Relaxed structures: Sr2ScSbO6

Films of Sr2ScSbO6 with (010) faces were cut to different thicknesses. Each has the bulk's composition, and bare surfaces. The in-plane lattice was held at the bulk's, and all atoms relaxed.

Sr2ScSbO6 (P21/c), relaxed in HSE06:
{"group": "P2_1/c", "cell": {"a": 5.686, "b": 5.682, "c": 9.83, "beta": 125.28}, "sites": [["O", "4e", 0.2001, 0.5083, 0.7571], ["O", "4e", 0.2633, 0.2196, 0.5297], ["O", "4e", 0.3116, 0.7325, 0.53], ["Sb", "2d", 0.5, 0, 0.5], ["Sc", "2a", 0, 0, 0], ["Sr", "4e", 0.2542, 0.5179, 0.2503]]}

Sr2ScSbO6 (P21/c), relaxed in PBEsol:
{"group": "P2_1/c", "cell": {"a": 5.678, "b": 5.678, "c": 9.816, "beta": 125.27}, "sites": [["O", "4e", 0.1939, 0.5103, 0.7557], ["O", "4e", 0.2619, 0.2182, 0.5324], ["O", "4e", 0.3159, 0.7282, 0.5327], ["Sb", "2d", 0.5, 0, 0.5], ["Sc", "2a", 0, 0, 0], ["Sr", "4e", 0.2551, 0.5219, 0.2502]]}

Sr2ScSbO6 (P21/c), relaxed in r2SCAN:
{"group": "P2_1/c", "cell": {"a": 5.699, "b": 5.689, "c": 9.848, "beta": 125.29}, "sites": [["O", "4e", 0.2003, 0.5075, 0.7568], ["O", "4e", 0.2637, 0.2209, 0.5295], ["O", "4e", 0.31, 0.733, 0.5296], ["Sb", "2d", 0.5, 0, 0.5], ["Sc", "2a", 0, 0, 0], ["Sr", "4e", 0.2539, 0.5168, 0.2502]]}

Sr2ScSbO6 (P21/c), relaxed in r2SCAN+rVV10:
{"group": "P2_1/c", "cell": {"a": 5.686, "b": 5.671, "c": 9.82, "beta": 125.32}, "sites": [["O", "4e", 0.1995, 0.5072, 0.7566], ["O", "4e", 0.2641, 0.2212, 0.5298], ["O", "4e", 0.31, 0.7329, 0.5299], ["Sb", "2d", 0.5, 0, 0.5], ["Sc", "2a", 0, 0, 0], ["Sr", "4e", 0.2539, 0.5165, 0.2502]]}

The (010) surface of Sr2ScSbO6 (P21/c), 5.7 Å film, relaxed in HSE06:
20
Lattice="5.6857 -0.0001 0 -0.0087 8.0254 0 0 0 18.433" pbc="T T F"
O 1.243 4.103 6.841
O 1.352 7.931 6.8
Sr 0.19 2.04 7.212
Sr 5.576 5.994 7.478
O 3.053 6.087 8.003
Sc 2.603 4.066 8.151
Sb 2.652 7.992 8.172
O 2.481 1.931 8.278
O 4.573 0.216 8.404
O 4.657 3.78 8.544
O 1.81 7.793 9.89
O 1.726 4.228 10.029
O 5.32 5.944 10.155
Sc 5.45 0.053 10.282
Sb 5.499 3.979 10.261
O 0.214 2.074 10.43
Sr 2.737 1.981 10.955
Sr 3.029 6.052 11.221
O 4.09 0.09 11.592
O 4.2 3.919 11.633

The (010) surface of Sr2ScSbO6 (P21/c), 5.7 Å film, relaxed in PBEsol:
20
Lattice="5.6777 -0.0001 0 -0.0088 8.0143 0 0 0 18.433" pbc="T T F"
O 1.331 7.912 6.792
O 1.233 4.104 6.855
Sr 0.196 2.041 7.218
Sr 5.567 5.984 7.51
O 3.072 6.066 7.999
Sc 2.599 4.064 8.158
Sb 2.646 7.978 8.169
O 2.46 1.941 8.288
O 4.586 0.231 8.403
O 4.651 3.758 8.528
O 1.808 7.765 9.905
O 1.742 4.238 10.03
O 5.294 5.948 10.146
Sc 5.442 0.057 10.275
Sb 5.49 3.971 10.264
O 0.237 2.059 10.434
Sr 2.733 1.977 10.923
Sr 3.03 6.048 11.215
O 4.076 0.096 11.578
O 4.174 3.905 11.641

The (010) surface of Sr2ScSbO6 (P21/c), 5.7 Å film, relaxed in r2SCAN:
20
Lattice="5.6997 -0.0001 0 -0.0088 8.0367 0 0 0 18.433" pbc="T T F"
O 1.249 4.11 6.835
O 1.351 7.939 6.798
Sr 0.182 2.042 7.222
Sr 5.59 6.003 7.485
O 3.055 6.092 8.028
Sc 2.61 4.07 8.149
Sb 2.658 8.004 8.172
O 2.493 1.937 8.279
O 4.59 0.212 8.403
O 4.671 3.793 8.533
O 1.817 7.812 9.9
O 1.736 4.23 10.03
O 5.339 5.956 10.154
Sc 5.464 0.051 10.284
Sb 5.513 3.986 10.261
O 0.209 2.073 10.405
Sr 2.744 1.985 10.948
Sr 3.028 6.06 11.211
O 4.103 0.092 11.598
O 4.206 3.921 11.635

The (010) surface of Sr2ScSbO6 (P21/c), 5.7 Å film, relaxed in r2SCAN+rVV10:
20
Lattice="5.6855 0 0 -0.0087 8.013 0 0 0 18.433" pbc="T T F"
O 1.245 4.099 6.833
O 1.349 7.915 6.798
Sr 0.178 2.035 7.22
Sr 5.576 5.986 7.488
O 3.05 6.072 8.033
Sc 2.604 4.056 8.15
Sb 2.652 7.98 8.175
O 2.484 1.934 8.285
O 4.582 0.214 8.405
O 4.66 3.779 8.531
O 1.813 7.786 9.902
O 1.735 4.221 10.029
O 5.323 5.94 10.148
Sc 5.451 0.05 10.283
Sb 5.499 3.974 10.258
O 0.211 2.065 10.4
Sr 2.738 1.98 10.945
Sr 3.016 6.042 11.213
O 4.092 0.092 11.6
O 4.196 3.909 11.635

The (010) surface of Sr2ScSbO6 (P21/c), 8.5 Å film, relaxed in HSE06:
30
Lattice="5.6857 -0.0001 0 -0.0087 8.0254 0 0 0 21.2719" pbc="T T F"
O 1.19 0.025 6.824
O 1.007 3.978 6.793
O 3.104 6.101 7.467
Sr 5.651 5.977 7.617
Sr 5.644 2.033 7.708
Sc 2.604 4.066 7.755
O 2.977 1.923 7.863
Sb 2.719 7.972 7.915
O 4.476 7.958 8.815
O 4.483 4.101 9.065
O 1.607 4.26 9.496
O 1.744 7.787 9.56
O 0.174 2.048 10.362
Sr 2.773 2.108 10.515
Sc 0 0 10.636
Sb -0.004 4.013 10.636
Sr 2.904 5.917 10.757
O 5.503 5.977 10.91
O 3.933 0.238 11.712
O 4.07 3.766 11.775
O 1.194 3.924 12.206
O 1.201 0.067 12.457
Sb 2.957 0.053 13.357
O 2.7 6.103 13.409
Sc 3.073 3.959 13.517
Sr 0.033 5.992 13.564
Sr 0.026 2.048 13.655
O 2.573 1.925 13.805
O 4.487 8 14.448
O 4.669 4.047 14.479

The (010) surface of Sr2ScSbO6 (P21/c), 8.5 Å film, relaxed in PBEsol:
30
Lattice="5.6777 -0.0001 0 -0.0088 8.0143 0 0 0 21.2719" pbc="T T F"
O 1.154 0.019 6.828
O 0.98 3.974 6.813
O 3.126 6.077 7.443
Sr 5.628 2.031 7.73
Sc 2.597 4.064 7.742
Sr 5.645 5.963 7.684
O 2.969 1.937 7.866
Sb 2.712 7.955 7.901
O 4.474 7.956 8.836
O 4.458 4.083 9.065
O 1.614 4.285 9.486
O 1.733 7.745 9.564
O 0.205 2.035 10.347
Sr 2.776 2.103 10.49
Sc 0 0 10.636
Sb -0.004 4.007 10.636
Sr 2.893 5.911 10.782
O 5.464 5.979 10.925
O 3.936 0.269 11.708
O 4.055 3.729 11.786
O 1.211 3.931 12.207
O 1.195 0.058 12.436
Sb 2.957 0.06 13.371
O 2.7 6.077 13.406
Sc 3.072 3.95 13.53
Sr 0.041 5.983 13.542
Sr 0.023 2.051 13.588
O 2.542 1.937 13.829
O 4.515 7.995 14.444
O 4.689 4.04 14.459

The (010) surface of Sr2ScSbO6 (P21/c), 8.5 Å film, relaxed in r2SCAN:
30
Lattice="5.6997 -0.0001 0 -0.0088 8.0367 0 0 0 21.2719" pbc="T T F"
O 1.182 0.016 6.818
O 1 3.99 6.786
O 3.119 6.102 7.485
Sr 5.661 2.036 7.715
Sc 2.61 4.068 7.736
Sr 5.676 5.983 7.678
O 2.97 1.933 7.855
Sb 2.726 7.985 7.901
O 4.483 7.99 8.827
O 4.482 4.08 9.07
O 1.604 4.265 9.481
O 1.741 7.8 9.551
O 0.183 2.048 10.387
Sr 2.791 2.11 10.511
Sc 0 0 10.636
Sb -0.004 4.018 10.636
Sr 2.9 5.927 10.761
O 5.508 5.989 10.885
O 3.95 0.237 11.721
O 4.087 3.772 11.791
O 1.209 3.957 12.202
O 1.208 0.047 12.445
Sb 2.965 0.051 13.371
O 2.721 6.103 13.416
Sc 3.081 3.969 13.536
Sr 0.015 2.054 13.594
Sr 0.03 6 13.557
O 2.571 1.934 13.787
O 4.691 4.047 14.486
O 4.509 8.021 14.454

The (010) surface of Sr2ScSbO6 (P21/c), 8.5 Å film, relaxed in r2SCAN+rVV10:
30
Lattice="5.6855 0 0 -0.0087 8.013 0 0 0 21.2719" pbc="T T F"
O 1.173 0.013 6.825
O 0.991 3.982 6.791
O 3.122 6.083 7.491
Sr 5.648 2.031 7.725
Sc 2.606 4.056 7.732
Sr 5.667 5.966 7.713
O 2.959 1.93 7.856
Sb 2.72 7.962 7.902
O 4.469 7.975 8.839
O 4.461 4.056 9.078
O 1.595 4.258 9.475
O 1.735 7.771 9.551
O 0.19 2.042 10.395
Sr 2.791 2.105 10.504
Sc 0 0 10.636
Sb -0.004 4.006 10.636
Sr 2.886 5.908 10.768
O 5.487 5.971 10.877
O 3.942 0.242 11.721
O 4.082 3.755 11.797
O 1.216 3.956 12.194
O 1.208 0.037 12.433
Sb 2.957 0.051 13.37
O 2.718 6.083 13.416
Sc 3.071 3.957 13.54
Sr 0.029 5.982 13.547
Sr 0.009 2.047 13.559
O 2.555 1.93 13.78
O 4.504 8 14.447
O 4.686 4.031 14.481

The (010) surface of Sr2ScSbO6 (P21/c), 11.4 Å film, relaxed in HSE06:
40
Lattice="5.6857 -0.0001 0 -0.0087 8.0254 0 0 0 24.1109" pbc="T T F"
O 1.024 4.042 6.813
O 1.186 7.975 6.792
Sr 0.002 2.037 7.573
O 3.163 6.105 7.599
O 2.898 1.93 7.75
Sc 2.622 4.056 7.785
Sr 5.667 5.984 7.756
Sb 2.719 7.992 7.897
O 4.472 0.098 8.825
O 4.522 3.876 9.017
O 1.642 4.197 9.541
O 1.74 7.857 9.536
Sr 2.863 2.051 10.547
O 0.236 2.058 10.646
Sb 5.664 4.024 10.608
O 5.429 5.978 10.616
Sc 5.652 8.01 10.617
Sr 2.84 5.993 10.839
O 4.093 3.837 11.807
O 4.012 0.178 11.887
O 1.165 4.19 12.223
O 1.246 7.85 12.304
Sr 0.002 1.98 13.272
Sb 2.825 0.012 13.503
O 2.59 1.966 13.494
Sc 2.814 3.998 13.494
O 3.074 6.07 13.465
Sr 0.016 6.063 13.564
O 4.489 0.184 14.57
O 4.587 3.844 14.575
O 1.675 7.889 15.094
O 1.625 4.111 15.286
Sb 5.566 3.98 16.214
Sc 5.469 0.043 16.326
Sr 2.828 1.971 16.355
O 0.051 5.942 16.361
O 0.325 2.093 16.512
Sr 2.84 6.049 16.538
O 3.872 0.03 17.298
O 4.033 3.962 17.319

The (010) surface of Sr2ScSbO6 (P21/c), 11.4 Å film, relaxed in PBEsol:
40
Lattice="5.6777 -0.0001 0 -0.0088 8.0143 0 0 0 24.1109" pbc="T T F"
O 1.007 4.058 6.834
O 1.162 7.94 6.781
Sr 0.038 2.037 7.596
O 3.2 6.08 7.599
O 2.824 1.948 7.777
Sc 2.622 4.064 7.779
Sr 5.667 5.978 7.828
Sb 2.712 7.973 7.885
O 4.47 0.142 8.838
O 4.51 3.825 9.013
O 1.658 4.226 9.542
O 1.726 7.804 9.539
Sr 2.879 2.045 10.488
O 0.293 2.044 10.648
Sb 5.658 4.018 10.611
O 5.371 5.979 10.592
Sc 5.646 7.998 10.624
Sr 2.831 5.989 10.862
O 4.077 3.789 11.814
O 4.008 0.218 11.873
O 1.165 4.225 12.238
O 1.233 7.797 12.296
Sr 5.674 1.982 13.249
Sb 2.824 0.011 13.5
O 2.537 1.972 13.519
Sc 2.812 3.991 13.486
O 3.128 6.051 13.462
Sr 0.036 6.053 13.623
O 4.501 0.219 14.569
O 4.569 3.797 14.572
O 1.667 7.832 15.098
O 1.627 4.149 15.273
Sb 5.555 3.966 16.226
Sc 5.465 0.057 16.331
Sr 2.833 1.971 16.283
O 5.658 5.955 16.334
O 0.365 2.073 16.511
Sr 2.872 6.044 16.515
O 3.85 0.051 17.277
O 4.005 3.933 17.33

The (010) surface of Sr2ScSbO6 (P21/c), 11.4 Å film, relaxed in r2SCAN:
40
Lattice="5.6997 -0.0001 0 -0.0088 8.0367 0 0 0 24.1109" pbc="T T F"
O 1.019 4.054 6.808
O 1.181 7.981 6.78
Sr 0.011 2.039 7.601
O 3.175 6.107 7.608
O 2.89 1.94 7.756
Sc 2.629 4.063 7.767
Sr 5.687 5.994 7.787
Sb 2.725 8.003 7.881
O 4.476 0.105 8.837
O 4.523 3.879 9.022
O 1.644 4.206 9.53
O 1.734 7.863 9.523
Sr 2.877 2.051 10.533
O 0.245 2.058 10.639
Sb 5.681 4.029 10.609
O 5.443 5.988 10.614
Sc 5.67 8.023 10.622
Sr 2.853 6.002 10.825
O 4.108 3.838 11.815
O 4.029 0.18 11.888
O 1.175 4.198 12.222
O 1.254 7.856 12.295
Sr 0.007 1.984 13.285
Sb 2.835 0.011 13.502
O 2.597 1.97 13.497
Sc 2.825 4.004 13.489
O 3.091 6.076 13.472
Sr 0.023 6.07 13.578
O 4.498 0.187 14.581
O 4.589 3.845 14.588
O 1.669 7.897 15.089
O 1.622 4.123 15.274
Sb 5.579 3.985 16.23
Sc 5.483 0.045 16.344
Sr 2.841 1.976 16.324
O 0.035 5.958 16.355
O 0.329 2.089 16.502
Sr 2.857 6.057 16.51
O 3.873 0.035 17.303
O 4.036 3.963 17.331

The (010) surface of Sr2ScSbO6 (P21/c), 11.4 Å film, relaxed in r2SCAN+rVV10:
40
Lattice="5.6855 0 0 -0.0087 8.013 0 0 0 24.1109" pbc="T T F"
O 1.008 4.041 6.82
O 1.172 7.96 6.791
Sr 0.008 2.033 7.628
O 3.169 6.087 7.617
O 2.893 1.936 7.763
Sc 2.625 4.05 7.769
Sr 5.677 5.978 7.811
Sb 2.719 7.98 7.886
O 4.463 0.102 8.854
O 4.505 3.871 9.033
O 1.64 4.193 9.532
O 1.728 7.84 9.527
Sr 2.87 2.044 10.538
O 0.246 2.051 10.638
Sb 5.667 4.017 10.614
O 5.431 5.971 10.622
Sc 5.656 8 10.626
Sr 2.847 5.985 10.823
O 4.099 3.826 11.819
O 4.021 0.179 11.889
O 1.174 4.185 12.222
O 1.252 7.832 12.292
Sr 0.009 1.978 13.288
Sb 2.829 0.011 13.497
O 2.592 1.965 13.489
Sc 2.818 3.993 13.484
O 3.084 6.057 13.473
Sr 0.023 6.051 13.573
O 4.487 0.187 14.579
O 4.575 3.833 14.583
O 1.658 7.878 15.078
O 1.616 4.108 15.257
Sb 5.566 3.974 16.224
Sc 5.472 0.044 16.342
Sr 2.839 1.971 16.3
O 0.046 5.942 16.347
O 0.331 2.081 16.494
Sr 2.847 6.039 16.483
O 3.856 0.034 17.291
O 4.019 3.954 17.32
